Relaxed structures: TaNbMo6

Biaxial strain was applied to TaNbMo6 in the (100) plane. Positive strain is tensile. Indices refer to the conventional cell of the ordered crystal (P4/mmm). On the cubic axes of the simpler crystal in which Nb and Ta aren't told apart, (100) is of the type {110}. The atoms and the rest of the lattice relaxed, so that the only stress is the imposed one.

TaNbMo6 (P4/mmm), relaxed in MS0 (VASP):
{"group": "P4/mmm", "cell": {"a": 4.488, "c": 6.349}, "sites": [["Mo", "1b", 0, 0, 0.5], ["Mo", "1c", 0.5, 0.5, 0], ["Mo", "4i", 0, 0.5, 0.2501], ["Nb", "1d", 0.5, 0.5, 0.5], ["Ta", "1a", 0, 0, 0]]}

TaNbMo6 (P4/mmm), -1% biaxial strain in the (100) plane, relaxed in r2SCAN (our DFT code):
{"group": "Pmmm", "cell": {"a": 4.455, "b": 4.542, "c": 6.308}, "sites": [["Mo", "1c", 0, 0, 0.5], ["Mo", "1f", 0.5, 0.5, 0], ["Mo", "2r", 0, 0.5, 0.2501], ["Mo", "2s", 0.5, 0, 0.2507], ["Nb", "1h", 0.5, 0.5, 0.5], ["Ta", "1a", 0, 0, 0]]}

TaNbMo6 (P4/mmm), -1% biaxial strain in the (100) plane, relaxed in PBEsol (our DFT code):
{"group": "Pmmm", "cell": {"a": 4.424, "b": 4.511, "c": 6.265}, "sites": [["Mo", "1c", 0, 0, 0.5], ["Mo", "1f", 0.5, 0.5, 0], ["Mo", "2r", 0, 0.5, 0.2502], ["Mo", "2s", 0.5, 0, 0.2508], ["Nb", "1h", 0.5, 0.5, 0.5], ["Ta", "1a", 0, 0, 0]]}

TaNbMo6 (P4/mmm), +1% biaxial strain in the (100) plane, relaxed in r2SCAN (our DFT code):
{"group": "Pmmm", "cell": {"a": 4.458, "b": 4.545, "c": 6.435}, "sites": [["Mo", "1c", 0, 0, 0.5], ["Mo", "1f", 0.5, 0.5, 0], ["Mo", "2r", 0, 0.5, 0.25], ["Mo", "2s", 0.5, 0, 0.2507], ["Nb", "1h", 0.5, 0.5, 0.5], ["Ta", "1a", 0, 0, 0]]}

TaNbMo6 (P4/mmm), +1% biaxial strain in the (100) plane, relaxed in PBEsol (our DFT code):
{"group": "Pmmm", "cell": {"a": 4.428, "b": 4.514, "c": 6.391}, "sites": [["Mo", "1c", 0, 0, 0.5], ["Mo", "1f", 0.5, 0.5, 0], ["Mo", "2r", 0, 0.5, 0.2502], ["Mo", "2s", 0.5, 0, 0.2508], ["Nb", "1h", 0.5, 0.5, 0.5], ["Ta", "1a", 0, 0, 0]]}

TaNbMo6 (P4/mmm), +2% biaxial strain in the (100) plane, relaxed in r2SCAN (our DFT code):
{"group": "Pmmm", "cell": {"a": 4.417, "b": 4.59, "c": 6.499}, "sites": [["Mo", "1c", 0, 0, 0.5], ["Mo", "1f", 0.5, 0.5, 0], ["Mo", "2r", 0, 0.5, 0.2496], ["Mo", "2s", 0.5, 0, 0.2512], ["Nb", "1h", 0.5, 0.5, 0.5], ["Ta", "1a", 0, 0, 0]]}

TaNbMo6 (P4/mmm), +2% biaxial strain in the (100) plane, relaxed in PBEsol (our DFT code):
{"group": "Pmmm", "cell": {"a": 4.389, "b": 4.558, "c": 6.455}, "sites": [["Mo", "1c", 0, 0, 0.5], ["Mo", "1f", 0.5, 0.5, 0], ["Mo", "2r", 0, 0.5, 0.2498], ["Mo", "2s", 0.5, 0, 0.2512], ["Nb", "1h", 0.5, 0.5, 0.5], ["Ta", "1a", 0, 0, 0]]}

TaNbMo6 (P4/mmm), +2% biaxial strain in the (100) plane, relaxed in r2SCAN+SOC (our DFT code):
{"group": "Pmmm", "cell": {"a": 4.418, "b": 4.591, "c": 6.497}, "sites": [["Mo", "1c", 0, 0, 0.5], ["Mo", "1f", 0.5, 0.5, 0], ["Mo", "2r", 0, 0.5, 0.2496], ["Mo", "2s", 0.5, 0, 0.2511], ["Nb", "1h", 0.5, 0.5, 0.5], ["Ta", "1a", 0, 0, 0]]}

TaNbMo6 (P4/mmm), +2% biaxial strain in the (100) plane, relaxed in MS0 (VASP):
{"group": "Pmmm", "cell": {"a": 4.408, "b": 4.578, "c": 6.476}, "sites": [["Mo", "1c", 0, 0, 0.5], ["Mo", "1f", 0.5, 0.5, 0], ["Mo", "2r", 0, 0.5, 0.2492], ["Mo", "2s", 0.5, 0, 0.2508], ["Nb", "1h", 0.5, 0.5, 0.5], ["Ta", "1a", 0, 0, 0]]}

TaNbMo6 (P4/mmm), +2% biaxial strain in the (100) plane, relaxed in HSE06 (our DFT code):
{"group": "Pmmm", "cell": {"a": 4.398, "b": 4.574, "c": 6.454}, "sites": [["Mo", "1c", 0, 0, 0.5], ["Mo", "1f", 0.5, 0.5, 0], ["Mo", "2r", 0, 0.5, 0.2496], ["Mo", "2s", 0.5, 0, 0.252], ["Nb", "1h", 0.5, 0.5, 0.5], ["Ta", "1a", 0, 0, 0]]}

TaNbMo6 (P4/mmm), +2% biaxial strain in the (100) plane, other dimensions held, relaxed in r2SCAN (our DFT code):
{"group": "Pmmm", "cell": {"a": 4.5, "b": 4.59, "c": 6.499}, "sites": [["Mo", "1c", 0, 0, 0.5], ["Mo", "1f", 0.5, 0.5, 0], ["Mo", "2r", 0, 0.5, 0.2499], ["Mo", "2s", 0.5, 0, 0.2507], ["Nb", "1h", 0.5, 0.5, 0.5], ["Ta", "1a", 0, 0, 0]]}

TaNbMo6 (P4/mmm), +2% biaxial strain in the (100) plane, other dimensions held, relaxed in PBEsol (our DFT code):
{"group": "Pmmm", "cell": {"a": 4.469, "b": 4.558, "c": 6.455}, "sites": [["Mo", "1c", 0, 0, 0.5], ["Mo", "1f", 0.5, 0.5, 0], ["Mo", "2r", 0, 0.5, 0.2501], ["Mo", "2s", 0.5, 0, 0.2508], ["Nb", "1h", 0.5, 0.5, 0.5], ["Ta", "1a", 0, 0, 0]]}
